Relaxed structures: Na2TaNbO6

In Na2TaNbO6, every O atom was replaced by S or Se. Each began in the structure of Na2TaNbO6, and the atoms and the lattice relaxed within its symmetry.

Na2TaNbS6 (R3), unstable to distortion according to a learned potential, relaxed in r2SCAN (VASP):
{"group": "R3", "cell": {"a": 6.649, "c": 16.873}, "sites": [["Na", "3a", 0, 0, 0.2321], ["Na", "3a", 0, 0, 0.7303], ["Nb", "3a", 0, 0, 0.4954], ["S", "9b", 0.0033, 0.4054, 0.2675], ["S", "9b", 0.0043, 0.5963, 0.7666], ["Ta", "3a", 0, 0, 0.9964]]}

Na2TaNbSe6 (R3), unstable to distortion according to a learned potential, relaxed in PBE (VASP):
{"group": "R3", "cell": {"a": 7.04, "c": 17.617}, "sites": [["Na", "3a", 0, 0, 0.2341], ["Na", "3a", 0, 0, 0.7325], ["Nb", "3a", 0, 0, 0.496], ["Se", "9b", 0.0038, 0.4027, 0.2667], ["Se", "9b", 0.0044, 0.5987, 0.7656], ["Ta", "3a", 0, 0, 0.9971]]}
